Relaxed structures: TlCrO2Cl2

In TlCrO2Cl2, one Cr atom in 4 was replaced by Ti or Co. All runs used one cell of 24 atoms, in which the atoms and the lattice relaxed.

Co substituting for Cr in TlCrO2Cl2 (Pmm2), 1 in 4, spin-polarized, relaxed in r2SCAN+rVV10:
{"group": "Fmm2", "cell": {"a": 7.775, "b": 13.7, "c": 16.292}, "sites": [["Cl", "8b", 0.25, 0.25, 0.4945], ["Cl", "8c", 0, 0.121, 0.6506], ["Cl", "8c", 0, 0.1296, 0.1482], ["Cl", "8d", 0.2494, 0, 0.4932], ["Co", "4a", 0, 0, 0.2457], ["Cr", "4a", 0, 0, 0.7512], ["Cr", "8c", 0, 0.2495, 0.7486], ["O", "8b", 0.25, 0.25, 0.2726], ["O", "8c", 0, 0.1259, 0.8227], ["O", "8c", 0, 0.1335, 0.3224], ["O", "8d", 0.2421, 0, 0.7782], ["Tl", "16e", 0.2481, 0.1259, 0.3768]]}

Co substituting for Cr in TlCrO2Cl2 (Pmm2), 1 in 4, spin-polarized, relaxed in rVV10:
{"group": "Fmm2", "cell": {"a": 7.798, "b": 13.965, "c": 16.365}, "sites": [["Cl", "8b", 0.25, 0.25, 0.4998], ["Cl", "8c", 0, 0.1207, 0.6487], ["Cl", "8c", 0, 0.13, 0.1461], ["Cl", "8d", 0.2496, 0, 0.4985], ["Co", "4a", 0, 0, 0.2426], ["Cr", "4a", 0, 0, 0.7498], ["Cr", "8c", 0, 0.2492, 0.7467], ["O", "8b", 0.25, 0.25, 0.2689], ["O", "8c", 0, 0.1268, 0.8206], ["O", "8c", 0, 0.1359, 0.3207], ["O", "8d", 0.2432, 0, 0.7768], ["Tl", "16e", 0.248, 0.1258, 0.38]]}
